Relaxed structures: W4Se5S3

One point defect at a time was put into W4Se5S3: S vacancy (site 1 of 3); S vacancy (site 3 of 3); S-on-W antisite (site 4 of 4). The perfect cell has 24 atoms. Its lattice was held, and the atoms relaxed.

A neutral S vacancy (site 1 of 3) in W4Se5S3 (Cm), 24-atom cell, relaxed in PBE+D3(BJ):
23
Lattice="3.2317 5.5874 0 3.2318 -5.5874 0 -1.6159 -2.6601 -12.6062" pbc="T T T"
Se 1.611 -6.483 -11.204
Se 1.621 -0.896 -11.204
S 0 -3.677 -11.002
S 3.232 -3.678 -10.997
W 1.615 -4.615 -9.478
W 0 -1.815 -9.478
W 3.232 -1.817 -9.472
W 1.617 0.973 -9.479
S 1.615 -0.885 -7.947
S 4.849 -0.885 -7.947
Se 3.233 -3.684 -7.757
Se 3.231 1.907 -7.758
Se 1.616 -4.563 -4.86
Se -0.03 -1.782 -4.768
Se 3.261 -1.782 -4.768
Se 1.616 1.05 -4.795
W 3.175 -3.684 -3.106
W 1.616 -0.83 -3.091
W 4.848 -0.748 -3.097
W 3.288 1.904 -3.106
S 1.616 1.018 -1.583
Se 3.23 -1.767 -1.403
Se 3.234 3.821 -1.402

A neutral S vacancy (site 3 of 3) in W4Se5S3 (Cm), 24-atom cell, relaxed in PBE+D3(BJ):
23
Lattice="3.2317 5.5874 0 3.2318 -5.5874 0 -1.6159 -2.6601 -12.6062" pbc="T T T"
Se 1.621 -6.486 -11.192
Se 1.61 -0.898 -11.192
S 0 -3.671 -10.983
W 1.668 -4.584 -9.473
W 3.232 -1.884 -9.477
W 0 -1.813 -9.473
W 1.564 1.003 -9.473
S 1.651 -0.871 -7.968
S 4.813 -0.871 -7.968
Se 3.232 1.87 -7.776
Se 3.232 -3.684 -7.728
Se 1.616 -4.568 -4.822
Se 0.001 -1.773 -4.801
Se 3.231 -1.772 -4.8
Se 1.616 1.016 -4.82
W 3.233 -3.649 -3.102
W 1.616 -0.832 -3.098
W 4.848 -0.83 -3.103
W 3.231 1.939 -3.102
S 1.616 1.019 -1.569
S 4.848 1.021 -1.573
Se 3.236 -1.77 -1.393
Se 3.228 3.817 -1.393

A neutral S-on-W antisite (site 4 of 4) in W4Se5S3 (Cm), 24-atom cell, relaxed in PBE+D3(BJ):
24
Lattice="3.2317 5.5874 0 3.2318 -5.5874 0 -1.6159 -2.6601 -12.6062" pbc="T T T"
Se 1.537 -6.396 -11.259
Se 1.58 -0.793 -11.182
S -0.089 -3.651 -10.968
S 3.194 -3.627 -10.98
W 1.552 -4.633 -9.483
W 3.243 -1.716 -9.48
W 1.567 1.028 -9.459
S 0.688 -2.18 -9.385
S 4.893 -0.892 -8.048
S 1.659 -0.773 -7.89
Se 3.18 -3.631 -7.759
Se 3.174 1.851 -7.69
Se 1.589 -4.583 -4.834
Se -0.026 -1.782 -4.806
Se 3.207 -1.781 -4.811
Se 1.588 1.009 -4.83
W 3.2 -3.657 -3.111
W 1.591 -0.841 -3.11
W 4.82 -0.84 -3.11
W 3.207 1.926 -3.113
S 1.587 1.01 -1.582
S 4.818 1.008 -1.578
Se 3.204 -1.78 -1.402
Se 3.207 3.802 -1.402
